Relaxed structures: HfTi3Si4

A uniaxial stress strained HfTi3Si4 along [001]. Positive strain is tensile. Indices refer to the conventional cell of the ordered crystal (Pmmm). The atoms and the rest of the lattice relaxed, so that the only stress is the imposed one.

HfTi3Si4 (Pmmm), -0.75% uniaxial strain along [001], relaxed in PBEsol:
{"group": "Pmmm", "cell": {"a": 3.677, "b": 4.278, "c": 7.549}, "sites": [["Hf", "1e", 0, 0.5, 0], ["Si", "2q", 0, 0, 0.2553], ["Si", "2t", 0.5, 0.5, 0.259], ["Ti", "1b", 0.5, 0, 0], ["Ti", "1d", 0.5, 0, 0.5], ["Ti", "1g", 0, 0.5, 0.5]]}

HfTi3Si4 (Pmmm), -1.5% uniaxial strain along [001], relaxed in PBEsol:
{"group": "Pmmm", "cell": {"a": 3.688, "b": 4.291, "c": 7.492}, "sites": [["Hf", "1e", 0, 0.5, 0], ["Si", "2q", 0, 0, 0.2553], ["Si", "2t", 0.5, 0.5, 0.2591], ["Ti", "1b", 0.5, 0, 0], ["Ti", "1d", 0.5, 0, 0.5], ["Ti", "1g", 0, 0.5, 0.5]]}

HfTi3Si4 (Pmmm), -2.25% uniaxial strain along [001], relaxed in PBEsol:
{"group": "Pmmm", "cell": {"a": 3.698, "b": 4.307, "c": 7.435}, "sites": [["Hf", "1e", 0, 0.5, 0], ["Si", "2q", 0, 0, 0.2553], ["Si", "2t", 0.5, 0.5, 0.2593], ["Ti", "1b", 0.5, 0, 0], ["Ti", "1d", 0.5, 0, 0.5], ["Ti", "1g", 0, 0.5, 0.5]]}

HfTi3Si4 (Pmmm), -2.25% uniaxial strain along [001], other dimensions held, relaxed in PBEsol:
{"group": "Pmmm", "cell": {"a": 3.666, "b": 4.266, "c": 7.435}, "sites": [["Hf", "1e", 0, 0.5, 0], ["Si", "2q", 0, 0, 0.2554], ["Si", "2t", 0.5, 0.5, 0.2592], ["Ti", "1b", 0.5, 0, 0], ["Ti", "1d", 0.5, 0, 0.5], ["Ti", "1g", 0, 0.5, 0.5]]}
